Relaxed structures: Ti2W2N3

In Ti2W2N3, every W atom was replaced by Cr, Mo or Ta. Each began in the structure of Ti2W2N3, and the atoms and the lattice relaxed within its symmetry.

Ti2W2N3 (I4/mmm), relaxed in PBEsol (Quantum ESPRESSO):
{"group": "I4/mmm", "cell": {"a": 4.215, "c": 8.281}, "sites": [["N", "2a", 0, 0, 0], ["N", "4d", 0, 0.5, 0.25], ["Ti", "4e", 0, 0, 0.2545], ["W", "4c", 0, 0.5, 0]]}

Ti2W2N3 (I4/mmm), relaxed in SOGGA (VASP):
{"group": "I4/mmm", "cell": {"a": 4.209, "c": 8.266}, "sites": [["N", "2a", 0, 0, 0], ["N", "4d", 0, 0.5, 0.25], ["Ti", "4e", 0, 0, 0.2545], ["W", "4c", 0, 0.5, 0]]}

Ti2Cr2N3 (I4/mmm), relaxed in PBEsol (Quantum ESPRESSO):
{"group": "I4/mmm", "cell": {"a": 4.099, "c": 7.863}, "sites": [["Cr", "4c", 0, 0.5, 0], ["N", "2a", 0, 0, 0], ["N", "4d", 0, 0.5, 0.25], ["Ti", "4e", 0, 0, 0.25]]}

Ti2Cr2N3 (I4/mmm), relaxed in SOGGA (VASP):
{"group": "I4/mmm", "cell": {"a": 4.091, "c": 7.844}, "sites": [["Cr", "4c", 0, 0.5, 0], ["N", "2a", 0, 0, 0], ["N", "4d", 0, 0.5, 0.25], ["Ti", "4e", 0, 0, 0.2505]]}

Ti2Mo2N3 (I4/mmm), relaxed in PBEsol (Quantum ESPRESSO):
{"group": "I4/mmm", "cell": {"a": 4.202, "c": 8.299}, "sites": [["Mo", "4c", 0, 0.5, 0], ["N", "2a", 0, 0, 0], ["N", "4d", 0, 0.5, 0.25], ["Ti", "4e", 0, 0, 0.2487]]}

Ti2Mo2N3 (I4/mmm), relaxed in SOGGA (VASP):
{"group": "I4/mmm", "cell": {"a": 4.196, "c": 8.286}, "sites": [["Mo", "4c", 0, 0.5, 0], ["N", "2a", 0, 0, 0], ["N", "4d", 0, 0.5, 0.25], ["Ti", "4e", 0, 0, 0.2489]]}

Ti2Ta2N3 (I4/mmm), relaxed in PBEsol (Quantum ESPRESSO):
{"group": "I4/mmm", "cell": {"a": 4.27, "c": 8.487}, "sites": [["N", "2a", 0, 0, 0], ["N", "4d", 0, 0.5, 0.25], ["Ta", "4c", 0, 0.5, 0], ["Ti", "4e", 0, 0, 0.244]]}

Ti2Ta2N3 (I4/mmm), relaxed in SOGGA (VASP):
{"group": "I4/mmm", "cell": {"a": 4.263, "c": 8.477}, "sites": [["N", "2a", 0, 0, 0], ["N", "4d", 0, 0.5, 0.25], ["Ta", "4c", 0, 0.5, 0], ["Ti", "4e", 0, 0, 0.244]]}

Ti2Ta2N3 (I4/mmm), held on the lattice of Ti2W2N3, relaxed in r2SCAN (VASP):
{"group": "I4/mmm", "cell": {"a": 4.249, "c": 8.318}, "sites": [["N", "2a", 0, 0, 0], ["N", "4d", 0, 0.5, 0.25], ["Ta", "4c", 0, 0.5, 0], ["Ti", "4e", 0, 0, 0.2525]]}

Ti2Ta2N3 (I4/mmm), held on the lattice of Ti2W2N3, relaxed in PBEsol (Quantum ESPRESSO):
{"group": "I4/mmm", "cell": {"a": 4.215, "c": 8.281}, "sites": [["N", "2a", 0, 0, 0], ["N", "4d", 0, 0.5, 0.25], ["Ta", "4c", 0, 0.5, 0], ["Ti", "4e", 0, 0, 0.2474]]}

Ti2Ta2N3 (I4/mmm), held on the lattice of Ti2W2N3, relaxed in SOGGA (VASP):
{"group": "I4/mmm", "cell": {"a": 4.209, "c": 8.266}, "sites": [["N", "2a", 0, 0, 0], ["N", "4d", 0, 0.5, 0.25], ["Ta", "4c", 0, 0.5, 0], ["Ti", "4e", 0, 0, 0.2475]]}
